Monoclinic Y3Ga2SiGe from first principles

This crystal was modelled from Y3Ga2Ge2 (C2/m) by replacing 50% of the Ge by Sn in an ordered pattern, then replacing Sn by Si.

How was it computed?
Structure relaxed by r2SCAN in our DFT code. Relaxed separately: the hybrid HSE06 (our DFT code), PBEsol (our DFT code) and the machine-learned potential PET-OMAD-S.

Computing times, on virtual CPUs of a shared AMD EPYC server
Method | k-points | One run
r2SCAN (our DFT code) | 9×9×5 | 2.7 min on 1 CPU
PBEsol (our DFT code) | 9×9×5 | 94 s on 1 CPU
mBEEF (VASP) | 9×9×5 | not given
r2SCAN+SOC (our DFT code) | 9×9×5 | 3 min on 2 CPUs
HSE06 (our DFT code) | 7×7×4 | 1.7 min on 4 CPUs
PET-OMAD-S | n/a | under 1 s on 1 CPU
One run is the wall time to compute the 7-atom cell from scratch, at fixed geometry with those k-points, plus any analysis of its bands, orbitals and charges, which differs between methods.

HSE06 tends to make a metal's bands too wide and its moments too large, so a GGA is often nearer to measurement. The density of states is a broadened average over interpolated bands, and can be 20% or more from the value at the Fermi level itself.

Where are the atoms?
data_Y3Ga2SiGe
_symmetry_space_group_name_H-M 'Cm'
_symmetry_Int_Tables_number 8
_cell_length_a 10.656
_cell_length_b 4.235
_cell_length_c 7.385
_cell_angle_alpha 90
_cell_angle_beta 113.32
_cell_angle_gamma 90
loop_
_atom_site_label
_atom_site_fract_x
_atom_site_fract_y
_atom_site_fract_z
Ga1 0.3076 0 0.0711
Ga2 0.6895 0 0.9283
Si1 0.4667 0 0.657
Ge1 0.5357 0 0.3458
Y1 0.9976 0 0.9947
Y2 0.1789 0 0.6309
Y3 0.8239 0 0.3723

What does the calculation predict?
Property | Method and value
Formation energy (eV/atom) | r2SCAN gives −0.823, HSE06 gives −0.821, PBEsol gives −0.794, PET-OMAD-S gives −0.789
Volume per atom (Å³) | r2SCAN gives 21.86, HSE06 gives 21.86, PBEsol gives 21.17, PET-OMAD-S gives 21.16
Bulk modulus (GPa) | HSE06 gives 80, PET-OMAD-S gives 79
Density of states at E_F (states/eV per atom) | r2SCAN gives 0.49, HSE06 gives 0.37, PBEsol gives 0.53
Shear modulus (GPa) | HSE06 gives 55, PET-OMAD-S gives 50
Debye temperature from elasticity (K) | HSE06 gives 372, PET-OMAD-S gives 353

It has no band gap in r2SCAN, and the states at the Fermi level are mainly Y d. It has none in HSE06 either.

What is known of its stability?
At 0 K, HSE06 finds no imaginary vibration at the zone centre.